Tetragonal Mo2BC from first principles

The starting structure is that of WB (I4_1/amd), with W replaced by Mo and half of the B replaced by C in one ordered arrangement.

Quantum ESPRESSO relaxed the cell in PBEsol, with GBRV 1.5 ultrasoft PBEsol pseudopotentials, cutoffs of 50 Ry for the orbitals and 400 Ry for the density, and Gaussian smearing of 0.1 eV.

Computing times, on virtual CPUs of a shared server
Method | k-points | One run
PBEsol (Quantum ESPRESSO) | 11×11×11 | 2.1 min on 6 CPUs
TPSS (VASP) | 11×11×11 | not given
One run is the wall time to compute the 8-atom cell from scratch, at fixed geometry with those k-points, plus any analysis of its bands, orbitals and charges, which differs between methods.

A machine-learned potential finds that this structure, once disturbed, distorts and gains at least 10 meV per atom. The density of states is a broadened average over interpolated bands, and can be 20% or more from the value at the Fermi level itself. The formation energy's elemental references include diamond-cubic C.

Method | Formation energy (eV/atom) | Volume per atom (Å³) | Density of states at E_F (states/eV per atom)
PBEsol | 0.021 | 9.86 | 0.45

It has no band gap in PBEsol, and the states at the Fermi level are mainly Mo d. The machine-learned potential MACE-MPA-0 has no result, as it relaxes the parent to another structure.

In PBEsol it is unstable against its elements.

The crystal is tetragonal, I-4m2 (No. 119), with a = 3.100 Å, c = 16.416 Å. Its sites are B 4e (0, 0, 0.3441); C 4f (0, 1/2, 0.0929); Mo 4f (1/2, 0, 0.0539), 4e (0, 0, 0.1951).